Relaxed structures: Ba3Hf2S7

Shear strain was applied to Ba3Hf2S7 between [110] and [001]. The strain is the decrease of the right angle between them, in hundredths of a radian. Indices refer to the conventional cell of the ordered crystal (I4/mmm). Only the atoms relaxed in the strained cells.

Ba3Hf2S7 (I4/mmm), +1.2% shear strain between [110] and [001], relaxed in HSE06 (VASP):
{"group": "C2/m", "cell": {"a": 7.011, "b": 7.011, "c": 13.201, "beta": 104.71}, "sites": [["Ba", "2a", 0, 0, 0], ["Ba", "4i", 0.1789, 0, 0.3625], ["Hf", "4i", 0.099, 0.5, 0.1996], ["S", "2b", 0, 0.5, 0], ["S", "4i", 0.193, 0.5, 0.3942], ["S", "8j", 0.1547, 0.2497, 0.8081]]}

Ba3Hf2S7 (I4/mmm), +1.2% shear strain between [110] and [001], relaxed in PBEsol (VASP):
{"group": "C2/m", "cell": {"a": 6.958, "b": 6.958, "c": 13.069, "beta": 104.75}, "sites": [["Ba", "2a", 0, 0, 0], ["Ba", "4i", 0.1785, 0, 0.3616], ["Hf", "4i", 0.0993, 0.5, 0.2002], ["S", "2b", 0, 0.5, 0], ["S", "4i", 0.1938, 0.5, 0.3963], ["S", "8j", 0.1548, 0.2497, 0.8085]]}

Ba3Hf2S7 (I4/mmm), +1.2% shear strain between [110] and [001], relaxed in r2SCAN (VASP):
{"group": "C2/m", "cell": {"a": 7.022, "b": 7.022, "c": 13.248, "beta": 104.68}, "sites": [["Ba", "2a", 0, 0, 0], ["Ba", "4i", 0.179, 0, 0.363], ["Hf", "4i", 0.0987, 0.5, 0.1992], ["S", "2b", 0, 0.5, 0], ["S", "4i", 0.1929, 0.5, 0.3942], ["S", "8j", 0.1549, 0.2498, 0.8082]]}

Ba3Hf2S7 (I4/mmm), +2.4% shear strain between [110] and [001], relaxed in HSE06 (VASP):
{"group": "C2/m", "cell": {"a": 7.012, "b": 7.011, "c": 13.161, "beta": 104.07}, "sites": [["Ba", "2a", 0, 0, 0], ["Ba", "4i", 0.1766, 0, 0.3626], ["Hf", "4i", 0.0983, 0.5, 0.1996], ["S", "2b", 0, 0.5, 0], ["S", "4i", 0.189, 0.5, 0.3943], ["S", "8j", 0.1553, 0.2495, 0.808]]}

Ba3Hf2S7 (I4/mmm), +2.4% shear strain between [110] and [001], relaxed in PBEsol (VASP):
{"group": "C2/m", "cell": {"a": 6.958, "b": 6.958, "c": 13.029, "beta": 104.11}, "sites": [["Ba", "2a", 0, 0, 0], ["Ba", "4i", 0.1761, 0, 0.3617], ["Hf", "4i", 0.0985, 0.5, 0.2002], ["S", "2b", 0, 0.5, 0], ["S", "4i", 0.1898, 0.5, 0.3964], ["S", "8j", 0.1555, 0.2494, 0.8085]]}

Ba3Hf2S7 (I4/mmm), +2.4% shear strain between [110] and [001], relaxed in r2SCAN (VASP):
{"group": "C2/m", "cell": {"a": 7.023, "b": 7.022, "c": 13.208, "beta": 104.04}, "sites": [["Ba", "2a", 0, 0, 0], ["Ba", "4i", 0.1765, 0, 0.3631], ["Hf", "4i", 0.0979, 0.5, 0.1993], ["S", "2b", 0, 0.5, 0], ["S", "4i", 0.1889, 0.5, 0.3942], ["S", "8j", 0.1557, 0.2496, 0.8082]]}

Ba3Hf2S7 (I4/mmm), +3.6% shear strain between [110] and [001], relaxed in HSE06 (VASP):
{"group": "C2/m", "cell": {"a": 7.012, "b": 7.011, "c": 13.121, "beta": 103.43}, "sites": [["Ba", "2a", 0, 0, 0], ["Ba", "4i", 0.1743, 0, 0.3626], ["Hf", "4i", 0.0976, 0.5, 0.1997], ["S", "2b", 0, 0.5, 0], ["S", "4i", 0.185, 0.5, 0.3944], ["S", "8j", 0.156, 0.2492, 0.808]]}

Ba3Hf2S7 (I4/mmm), +3.6% shear strain between [110] and [001], relaxed in PBEsol (VASP):
{"group": "C2/m", "cell": {"a": 6.959, "b": 6.958, "c": 12.99, "beta": 103.46}, "sites": [["Ba", "2a", 0, 0, 0], ["Ba", "4i", 0.1735, 0, 0.3618], ["Hf", "4i", 0.0976, 0.5, 0.2003], ["S", "2b", 0, 0.5, 0], ["S", "4i", 0.1858, 0.5, 0.3965], ["S", "8j", 0.1561, 0.2492, 0.8084]]}

Ba3Hf2S7 (I4/mmm), +3.6% shear strain between [110] and [001], relaxed in r2SCAN (VASP):
{"group": "C2/m", "cell": {"a": 7.023, "b": 7.022, "c": 13.168, "beta": 103.39}, "sites": [["Ba", "2a", 0, 0, 0], ["Ba", "4i", 0.1739, 0, 0.3631], ["Hf", "4i", 0.097, 0.5, 0.1993], ["S", "2b", 0, 0.5, 0], ["S", "4i", 0.1849, 0.5, 0.3943], ["S", "8j", 0.1565, 0.2494, 0.8081]]}
